Relaxed structures: ZrTiSi2O8

The amount of N in ZrTiSi2O8 was varied, by putting it in place of one O atom (site 5 of 6) in cells of 24 and 12 atoms. In each cell the atoms and the lattice relaxed.

N substituting for O (site 5 of 6) in ZrTiSi2O8 (Pm), 6.25% N, spin-polarized, relaxed in PBEsol (VASP):
24
Lattice="-5.7786 -5.2385 0.0276 5.7786 -5.2385 0.0276 0 5.1975 7.6801" pbc="T T T"
O -2.889 -7.29 0.336
N 2.889 -7.236 0.415
Si 2.889 -3.591 0.832
Si -2.889 -3.63 0.871
O -4.218 -3.867 1.778
O -1.561 -3.867 1.778
O 1.576 -3.837 1.754
O 4.203 -3.837 1.754
Zr 0.022 -4.253 2.831
Zr -0.022 0.986 2.804
O 0.008 -6.126 3.403
O -0.008 -0.888 3.376
O 0.03 -3.388 4.594
O -0.03 1.851 4.567
Ti 0.002 -6.886 5.043
Ti -0.002 -1.647 5.016
O -4.235 -1.257 5.881
O -1.544 -1.257 5.881
O 1.526 -1.208 5.902
O 4.252 -1.208 5.902
Si -2.889 -1.039 6.775
Si 2.889 -0.967 6.768
O 2.889 0.599 7.234
O -2.889 0.485 7.33

N substituting for O (site 5 of 6) in ZrTiSi2O8 (Pm), 12.5% N, spin-polarized, relaxed in PBEsol (VASP):
12
Lattice="0 -5.3573 0.0428 -5.7934 0 0 0 0.0636 -7.6695" pbc="T T T"
N -2.897 -2.012 -7.272
Si -2.897 -3.659 -6.829
O -4.227 -3.912 -5.925
O -1.567 -3.912 -5.925
Zr 0 -4.297 -4.85
O 0 -0.796 -4.275
O 0 -3.351 -3.134
Ti 0 -1.619 -2.672
O -4.261 -1.221 -1.78
O -1.533 -1.221 -1.78
Si -2.897 -0.984 -0.914
O -2.897 -4.778 -0.405
